Crystal record: Ag2In3Al3 (R32)

This crystal was built from Ag2Zn3Al3 (R32) by replacing Zn by In.

The geometry is from r2SCAN (our DFT code, 500 eV cutoff) under symmetry constraints. Values from the hybrid HSE06 (our DFT code), PBEsol (our DFT code) and the machine-learned potential PET-OMAD-S follow a separate relaxation.

Computing times, on virtual CPUs of a shared AMD EPYC server
Method | k-points | One run
r2SCAN (our DFT code) | 7×7×7 | 61 s on 1 CPU
r2SCAN (GPAW) | 7×7×7 | not given
PBEsol (our DFT code) | 7×7×7 | 43 s on 1 CPU
OFR2 (VASP) | 7×7×7 | not given
r2SCAN+SOC (our DFT code) | 7×7×7 | 1.9 min on 1 CPU
HSE06 (our DFT code) | 6×6×6 | 73 s on 4 CPUs
PET-OMAD-S | n/a | under 1 s on 1 CPU
One run is the wall time to compute the 8-atom cell from scratch, at fixed geometry with those k-points, plus any analysis of its bands, orbitals and charges, which differs between methods.

A machine-learned potential finds that this structure, once disturbed, distorts and gains at least 62 meV per atom. HSE06 tends to make a metal's bands too wide and its moments too large, so a GGA is often nearer to measurement. The density of states is a broadened average over interpolated bands, and can be 20% or more from the value at the Fermi level itself.

The crystal is trigonal (R32). Its primitive cell in fractional coordinates:
a, b, c = 5.445, 5.445, 5.445 Å; α, β, γ = 90.22°, 90.22°, 90.22°
Al 0.2733 0.7267 0.5
Al 0.5 0.2733 0.7267
Al 0.7267 0.5 0.2733
In 0.2471 0.7529 0
In 0 0.2471 0.7529
In 0.7529 0 0.2471
Ag 0.2614 0.2614 0.2614
Ag 0.7386 0.7386 0.7386

Property | Method and value
Formation energy (eV/atom) | r2SCAN gives 0.178, HSE06 gives 0.150, PBEsol gives 0.128, PET-OMAD-S gives 0.132
Volume per atom (Å³) | r2SCAN gives 20.18, HSE06 gives 20.67, PBEsol gives 19.81, PET-OMAD-S gives 19.99
Density of states at E_F (states/eV per atom) | r2SCAN gives 0.35, HSE06 gives 0.39, PBEsol gives 0.42
Highest phonon at Γ (cm⁻¹) | PBEsol gives 311, PET-OMAD-S gives 312

It has no band gap in r2SCAN. It has none in HSE06 either. With 9×9×9 k-points in place of 7×7×7, r2SCAN gives a density of states at E_F of 0.39 states/eV per atom.

At 0 K, PET-OMAD-S finds it unstable against strain. In r2SCAN it is unstable against its elements.